Crystal record: FeBSe3 (R-3c)

FeBSe3 was built from FeBO3 (R-3c) by replacing O by Se.

We optimised the atoms and lattice with plane-wave PBE in VASP, keeping the symmetry.

Computing times, on virtual CPUs of a shared server
Method | k-points | One run
PBE (VASP) | 7×7×7 | 2 min on 4 CPUs
One run is the wall time to compute the 10-atom cell from scratch, at fixed geometry with those k-points, plus any analysis of its bands, orbitals and charges, which differs between methods.

The density of states is a broadened average over interpolated bands, and can be 20% or more from the value at the Fermi level itself. The properties listed below are for a state without spin. Of similar compositions that were left so, about one in seven turned out to have a magnetic state that lies lower, so the missing moment may come from the set-up.

Method | Formation energy (eV/atom) | Volume per atom (Å³) | Density of states at E_F (states/eV per atom)
PBE | 0.003 | 16.84 | 0.68

It has no band gap in PBE, and the states at the Fermi level are mainly Fe d and Se p.

Trigonal, R-3c (No. 167, hexagonal axes), with a = 5.907 Å, c = 16.722 Å
B 6a (0, 0, 1/4)
Se 18e (0, 0.3295, 1/4)
Fe 6b (0, 0, 0)